Relaxed structures: SrLaLiSTe2

Superlattices of SrLaLiSTe2 and SrLaCuSTe2 were built with (001) interfaces. Each has n planes of Li and then n of Cu, and n was varied. Indices refer to the conventional cell of the ordered crystal (Cmcm). Each stands free: its atoms and lattice relaxed, so the two kinds of layer share one in-plane lattice. The two pure crystals are given unstrained, in the same structure.

Sr2La2LiCuS2Te4 (Amm2), 1 + 1 superlattice, relaxed in PBEsol (VASP):
{"group": "Amm2", "cell": {"a": 10.837, "b": 4.32, "c": 14.169}, "sites": [["Cu", "2b", 0.5, 0, 0.5217], ["La", "4c", 0.2539, 0, 0.9999], ["Li", "2a", 0, 0, 0.4787], ["S", "2a", 0, 0, 0.0693], ["S", "2b", 0.5, 0, 0.9337], ["Sr", "2a", 0, 0, 0.7233], ["Sr", "2b", 0.5, 0, 0.2802], ["Te", "4c", 0.1829, 0, 0.3464], ["Te", "4c", 0.3262, 0, 0.6502]]}

Sr2La2LiCuS2Te4 (C2/m), 2 + 2 superlattice, unstable to distortion according to a learned potential, relaxed in PBEsol (VASP):
{"group": "C2/m", "cell": {"a": 14.156, "b": 4.324, "c": 21.667, "beta": 90.09}, "sites": [["Cu", "4i", 0.023, 0.5, 0.8759], ["La", "2a", 0, 0, 0], ["La", "2c", 0, 0, 0.5], ["La", "4i", 0.0002, 0, 0.753], ["Li", "4i", 0.0199, 0.5, 0.3737], ["S", "4i", 0.0655, 0, 0.124], ["S", "4i", 0.07, 0, 0.6259], ["Sr", "4i", 0.219, 0.5, 0.1252], ["Sr", "4i", 0.2241, 0.5, 0.6245], ["Te", "4i", 0.1507, 0.5, 0.7885], ["Te", "4i", 0.1516, 0.5, 0.4655], ["Te", "4i", 0.1521, 0.5, 0.963], ["Te", "4i", 0.1533, 0.5, 0.2832]]}

SrLaCuSTe2 (Cmcm), relaxed in PBEsol (VASP):
{"group": "Cmcm", "cell": {"a": 4.241, "b": 14.147, "c": 10.817}, "sites": [["Cu", "4c", 0, 0.4759, 0.75], ["La", "4a", 0, 0, 0], ["S", "4c", 0, 0.0636, 0.75], ["Sr", "4c", 0, 0.2825, 0.25], ["Te", "8f", 0, 0.3467, 0.5751]]}
